Relaxed structures: HfSi2

In HfSi2, a fraction x of the Hf atoms was replaced by Zr. Every composition used one cell of 12 atoms with 4 of these sites, and the atoms and the lattice relaxed.

HfSi2 (P21/m), relaxed in r2SCAN (our DFT code):
{"group": "P2_1/m", "cell": {"a": 3.655, "b": 3.644, "c": 7.52, "beta": 104.05}, "sites": [["Hf", "2e", 0.1062, 0.25, 0.2116], ["Si", "2e", 0.2511, 0.75, 0.5004], ["Si", "2e", 0.4468, 0.25, 0.8939]]}

HfSi2 (P21/m), relaxed in PBEsol (our DFT code):
{"group": "P2_1/m", "cell": {"a": 3.647, "b": 3.639, "c": 7.4, "beta": 104.25}, "sites": [["Hf", "2e", 0.105, 0.25, 0.2094], ["Si", "2e", 0.2507, 0.75, 0.5001], ["Si", "2e", 0.4447, 0.25, 0.8899]]}

HfSi2 (P21/m), relaxed in vdW-DF2 (VASP):
{"group": "P2_1/m", "cell": {"a": 3.745, "b": 3.701, "c": 7.827, "beta": 103.83}, "sites": [["Hf", "2e", 0.1087, 0.25, 0.2167], ["Si", "2e", 0.2513, 0.75, 0.5011], ["Si", "2e", 0.4476, 0.25, 0.8958]]}

HfSi2 (P21/m), relaxed in HSE06 (our DFT code):
{"group": "P2_1/m", "cell": {"a": 3.664, "b": 3.638, "c": 7.523, "beta": 104.09}, "sites": [["Hf", "2e", 0.1064, 0.25, 0.212], ["Si", "2e", 0.2513, 0.75, 0.5007], ["Si", "2e", 0.4461, 0.25, 0.8926]]}

Hf3ZrSi8 (Cm), relaxed in r2SCAN (our DFT code):
{"group": "Cm", "cell": {"a": 7.327, "b": 7.299, "c": 7.554, "beta": 104.04}, "sites": [["Hf", "2a", 0.1779, 0.5, 0.2121], ["Hf", "4b", 0.0723, 0.2502, 0.7886], ["Si", "2a", 0.0015, 0.5, 0.5009], ["Si", "2a", 0.348, 0.5, 0.893], ["Si", "2a", 0.3485, 0, 0.8927], ["Si", "2a", 0.4999, 0.5, 0.5011], ["Si", "4b", 0.2501, 0.2506, 0.5019], ["Si", "4b", 0.4008, 0.2499, 0.1037], ["Zr", "2a", 0.1778, 0, 0.2118]]}

HfZrSi4 (P-1), relaxed in PBEsol (our DFT code):
{"group": "P-1", "cell": {"a": 5.169, "b": 5.169, "c": 7.453, "alpha": 79.97, "beta": 79.97, "gamma": 89.82}, "sites": [["Hf", "2i", 0.323, 0.0727, 0.2094], ["Si", "2i", 0.0003, 0.2492, 0.5], ["Si", "2i", 0.1524, 0.9023, 0.8911], ["Si", "2i", 0.3481, 0.598, 0.1091], ["Si", "2i", 0.4996, 0.2486, 0.4998], ["Zr", "2i", 0.1773, 0.427, 0.7908]]}

HfZrSi4 (P-1), relaxed in vdW-DF2 (VASP):
{"group": "P-1", "cell": {"a": 5.284, "b": 5.285, "c": 7.878, "alpha": 80.23, "beta": 80.23, "gamma": 89.31}, "sites": [["Hf", "2i", 0.3211, 0.0709, 0.2166], ["Si", "2i", 0.0002, 0.7516, 0.4991], ["Si", "2i", 0.1509, 0.9007, 0.8972], ["Si", "2i", 0.3495, 0.5994, 0.1032], ["Si", "2i", 0.4997, 0.2483, 0.4988], ["Zr", "2i", 0.179, 0.4288, 0.784]]}

HfZrSi4 (P-1), relaxed in HSE06 (our DFT code):
{"group": "P-1", "cell": {"a": 5.176, "b": 5.176, "c": 7.559, "alpha": 80.06, "beta": 80.07, "gamma": 89.58}, "sites": [["Hf", "2i", 0.3225, 0.0721, 0.2118], ["Si", "2i", 0.0002, 0.2495, 0.5005], ["Si", "2i", 0.1517, 0.9017, 0.8934], ["Si", "2i", 0.3486, 0.5985, 0.1066], ["Si", "2i", 0.4995, 0.2489, 0.4992], ["Zr", "2i", 0.178, 0.4276, 0.7884]]}

HfZr3Si8 (Cm), relaxed in PBEsol (our DFT code):
{"group": "Cm", "cell": {"a": 7.334, "b": 7.309, "c": 7.479, "beta": 104.2}, "sites": [["Hf", "2a", 0.3229, 0, 0.7909], ["Si", "2a", 0.0006, 0, 0.5012], ["Si", "2a", 0.1514, 0.5, 0.1071], ["Si", "2a", 0.1519, 0, 0.1069], ["Si", "2a", 0.4993, 0, 0.5014], ["Si", "4b", 0.0976, 0.2501, 0.8901], ["Si", "4b", 0.2506, 0.2495, 0.5011], ["Zr", "2a", 0.3229, 0.5, 0.791], ["Zr", "4b", 0.4272, 0.2499, 0.2095]]}

ZrSi2 (P21/m), relaxed in r2SCAN (our DFT code):
{"group": "P2_1/m", "cell": {"a": 3.689, "b": 3.668, "c": 7.654, "beta": 103.94}, "sites": [["Si", "2e", 0.2512, 0.75, 0.5005], ["Si", "2e", 0.4482, 0.25, 0.8967], ["Zr", "2e", 0.1062, 0.25, 0.2118]]}

ZrSi2 (P21/m), relaxed in vdW-DF2 (VASP):
{"group": "P2_1/m", "cell": {"a": 3.774, "b": 3.728, "c": 7.931, "beta": 103.76}, "sites": [["Si", "2e", 0.25, 0.25, 0.501], ["Si", "2e", 0.4493, 0.75, 0.8983], ["Zr", "2e", 0.1077, 0.75, 0.2158]]}

ZrSi2 (P21/m), relaxed in HSE06 (our DFT code):
{"group": "P2_1/m", "cell": {"a": 3.683, "b": 3.657, "c": 7.594, "beta": 104.02}, "sites": [["Si", "2e", 0.2494, 0.25, 0.5005], ["Si", "2e", 0.4473, 0.75, 0.8942], ["Zr", "2e", 0.1052, 0.75, 0.2113]]}
